Tb2Fe3MnGe4 (P-4m2)

The starting structure is that of Nd2Fe3MnGe4 (P-4m2), with Nd replaced by Tb.

VASP relaxed the atoms and the lattice in PBE, with PBE PAW potentials (Mn_pv, Fe_pv, Ge_d, Tb_3), a 520 eV cutoff, Gaussian smearing of 0.1 eV and 7×7×1 k-points along the computed cell's own vectors. The spins are collinear and spin–orbit coupling is left out, so no moment has an orbital part. An atom's moment is the part within a sphere round it, so the atoms' moments needn't add up to the cell's. In a test, such moments on V to Ni lay typically 0.2 to 0.4 μB from measured ordered moments. In a test, a search of spin orders like the one below ended with antiparallel spins for three in four known antiferromagnets, and with parallel ones for seven in eight ferromagnets.

Computing times, on virtual CPUs of a shared Intel Xeon server
Method | k-points | Work | Runs | Total CPU time
PBE (VASP) | 7×7×1 | 1 cell of 20 atoms, relaxed | 11 | 7.1 h
A total includes any relaxation, mostly from another method's geometry, and further runs for band edges, spin states, other properties or references, whose cells and meshes can differ.

The 4f electrons of Tb are frozen in the core, as in Tb³⁺, so no computed moment includes theirs. By Hund's rules the free ion has 9 μB, from spin and orbit together, and a crystal's field can lower that. The PBE formation energy is against the pure elements, each relaxed by the same method, and has no fitted corrections. In a test on known compounds, such values lay typically 0.05 eV per atom from measured enthalpies, and over 0.18 in one case of ten. It doesn't show whether the crystal is stable against other compounds.

The crystal is tetragonal (P-4m2). Its 20-atom cell in fractional coordinates:
a, b, c = 3.938, 3.938, 21.135 Å; α, β, γ = 90°, 90°, 90°
Mn 0.5 0.5 0
Mn 0.5 0.5 0.5
Fe 0 0 0.25
Fe 0 0 0
Fe 0.5 0.5 0.25
Fe 0 0 0.75
Fe 0 0 0.5
Fe 0.5 0.5 0.75
Ge 0 0.5 0.4342
Ge 0.5 0 0.1888
Ge 0.5 0 0.0658
Ge 0 0.5 0.3112
Ge 0 0.5 0.9342
Ge 0.5 0 0.6888
Ge 0.5 0 0.5658
Ge 0 0.5 0.8112
Tb 0.5 0 0.3726
Tb 0 0.5 0.1274
Tb 0.5 0 0.8726
Tb 0 0.5 0.6274

Spin moments in μB, without the 4f electrons of Tb, in the same order of atoms:
PBE: 2.37 −2.37 1.18 1.23 0.98 −1.18 −1.23 −0.98 0.08 −0.05 −0.08 −0.05 −0.08 0.05 0.08 0.05 0.03 −0.05 −0.03 0.05

Net spin moment of the 20-atom cell, without the 4f electrons of Tb: PBE gives 0.00 μB
Formation energy: PBE gives −0.470 eV/atom
Volume: PBE gives 16.38 Å³ per atom

In PBE the state given has antiparallel spins that cancel, and no gap or one of under 0.1 eV. Its spins started with sizes of 4 μB on Mn and 3 μB on Fe. The cell was doubled to hold this order. The crystal was first relaxed from a start with parallel spins, and two other patterns of signs were then tried at that geometry. The lower lay 4 meV per atom of Fe or Mn below the first state, so it was relaxed in its turn and is the one given. The first had parallel spins, with a net moment of 10.29 μB for this cell. So small a difference leaves the true order open. The relaxation kept the symmetry of the atoms and their starting spins. Any distortions of under 0.02 Å were then averaged out.